KLiZnTe2 (I-4m2)

KLiZnTe2 was modelled from KLiMgTe2 (I-4m2) by replacing Mg by Zn.

How was it computed?
We optimised the atoms and lattice with plane-wave PBEsol in VASP, keeping the symmetry. For comparison we relaxed it with the hybrid HSE06 (VASP).

Computing times, on virtual CPUs of a shared Intel Xeon server
Method | k-points | One run
PBEsol (VASP) | 6×6×6 | not given
r2SCAN (VASP) | 6×6×6 | not given
TASK (GPAW) | 6×6×6 | 3.1 min on 2 CPUs
N12-SX (VASP) | 4×4×4 | not given
HSE06 (VASP) | 4×4×4 | not given
One run is the wall time to compute the 5-atom cell from scratch, at fixed geometry with those k-points, plus any analysis of its bands, orbitals and charges, which differs between methods. Semilocal runs correct the energies, forces and stresses of N12-SX (VASP) and HSE06 (VASP) for a coarse k-mesh, and a single run's time leaves them out.

Spin-orbit coupling is left out of the properties listed below, though the crystal holds Te. For the thermal conductivity, force constants were fitted to randomly displaced supercells, with k-meshes of their own, for the phonons' Boltzmann equation with three-phonon, four-phonon and isotope scattering. The crystal is perfect, ordered and at its 0 K volume, and conduction and scattering by electrons are left out. With r2SCAN or PBEsol, half of about 90 measured crystals came within a fifth and nine in ten within a factor of 2, not counting the softest and most anharmonic, for which no value is given. Heat that tunnels between modes is added, by Wigner's formula. Where no program gave Born charges under r2SCAN, PBEsol's were used, which in eleven tests changed a value by up to 4%. Where vibrations are sensitive to thermal motion, as here, PBEsol has typically come out a sixth too low. A random alloy can conduct several times less than an ordered one, and tens of times less if its masses differ widely. A learned potential lacks long-range dipole forces, and is typically 10 to 25% from DFT. The HSE06 k-mesh is coarse, which can put its gap about 0.05 eV off.

What does the calculation predict?
Band gap (eV): PBEsol gives 1.51, HSE06 gives 2.36
Formation energy (eV/atom): PBEsol gives −0.823, HSE06 gives −0.988
Volume per atom (Å³): PBEsol gives 27.67, HSE06 gives 29.00
Mean lattice thermal conductivity at 300 K (W/(m K)): PBEsol gives 1.066

In PBEsol the gap is indirect; the valence edge is mainly Te p; the conduction edge is mainly Zn s and Te s. TASK in the program GPAW disagrees on the band gap, giving 3.03 eV.

What is known of its stability?
At 0 K, PBEsol finds no imaginary vibration at the zone centre.

Where are the atoms?
The crystal is tetragonal (I-4m2). Its primitive cell in POSCAR format:
KLiZnTe2
1.0
0 -4.3391 0
-4.3391 0 0
2.1695 -2.1695 -7.349
Li Zn K Te
1 1 1 2
Direct
0.25 0.25 0.5
0.75 0.75 0.5
0 0 0
0.36 0.64 0.2799
0.64 0.36 0.7201